Relaxed structures: NaCoO2

The crystal structure of NaCoO2 was changed from R-3m to P-3m1 or Pmmn. The composition was held, and the atoms and the lattice relaxed within each structure's symmetry.

NaCoO2 (P-3m1), relaxed in PBE (GPAW):
{"group": "P-3m1", "cell": {"a": 2.905, "c": 5.396}, "sites": [["Co", "1a", 0, 0, 0], ["Na", "1b", 0, 0, 0.5], ["O", "2d", "1/3", "2/3", 0.1862]]}

NaCoO2 (Pmmn), spin-polarized, relaxed in PBE (GPAW):
{"group": "Pmmn", "origin": 2, "cell": {"a": 2.846, "b": 4.819, "c": 6.231}, "sites": [["Co", "2b", 0.25, 0.75, 0.1232], ["Na", "2b", 0.25, 0.75, 0.6277], ["O", "2a", 0.25, 0.25, 0.0779], ["O", "2a", 0.25, 0.25, 0.6789]]}
